Relaxed structures: SnS2

Shear strain was applied to SnS2 between [1-100] and [0001]. The strain is the decrease of the right angle between them, in hundredths of a radian. Only the atoms relaxed in the strained cells.

SnS2 (P-3m1), +1.8% shear strain between [1-100] and [0001], relaxed in PBE+D3(BJ) (GPAW):
{"group": "C2/m", "cell": {"a": 6.346, "b": 3.664, "c": 5.788, "beta": 91.03}, "sites": [["S", "4i", 0.1701, 0.5, 0.2552], ["Sn", "2a", 0, 0, 0]]}

SnS2 (P-3m1), +3.6% shear strain between [1-100] and [0001], relaxed in PBE+D3(BJ) (GPAW):
{"group": "C2/m", "cell": {"a": 6.347, "b": 3.664, "c": 5.789, "beta": 92.06}, "sites": [["S", "4i", 0.1735, 0.5, 0.2552], ["Sn", "2a", 0, 0, 0]]}

SnS2 (P-3m1), +5.4% shear strain between [1-100] and [0001], relaxed in PBE+D3(BJ) (GPAW):
{"group": "C2/m", "cell": {"a": 6.348, "b": 3.664, "c": 5.79, "beta": 93.09}, "sites": [["S", "4i", 0.1772, 0.5, 0.2552], ["Sn", "2a", 0, 0, 0]]}
